Relaxed structures: Cu2O

In Cu2O, one Cu atom in 16 was replaced by Co, Ni or Zn. All runs used one cell of 24 atoms, in which the atoms and the lattice relaxed.

Co substituting for Cu in Cu2O (Pn-3m), 1 in 16, spin-polarized, relaxed in PBEsol (Quantum ESPRESSO):
{"group": "R-3m", "cell": {"a": 12.192, "c": 6.99}, "sites": [["Co", "3b", 0, 0, 0.5], ["Cu", "9d", 0, 0.5, 0.5], ["Cu", "18g", 0, 0.2479, 0.5], ["Cu", "18h", 0.0837, 0.1675, 0.175], ["O", "6c", 0, 0, 0.2421], ["O", "18h", 0.0012, 0.5006, 0.7606]]}

Ni substituting for Cu in Cu2O (Pn-3m), 1 in 16, spin-polarized, relaxed in PBEsol (Quantum ESPRESSO):
{"group": "R-3m", "cell": {"a": 11.743, "c": 7.483}, "sites": [["Cu", "9e", 0, 0.5, 0], ["Cu", "18f", 0, 0.2406, 0], ["Cu", "18h", 0.0835, 0.1671, 0.669], ["Ni", "3a", 0, 0, 0], ["O", "6c", 0, 0, 0.2431], ["O", "18h", 0, 0.5, 0.2435]]}

Zn substituting for Cu in Cu2O (Pn-3m), 1 in 16, relaxed in PBEsol (Quantum ESPRESSO):
{"group": "R-3m", "cell": {"a": 11.38, "c": 8.11}, "sites": [["Cu", "9e", 0, 0.5, 0], ["Cu", "18f", 0, 0.2446, 0], ["Cu", "18h", 0.0827, 0.1655, 0.6501], ["O", "6c", 0, 0, 0.2442], ["O", "18h", 0.0039, 0.502, 0.7727], ["Zn", "3a", 0, 0, 0]]}
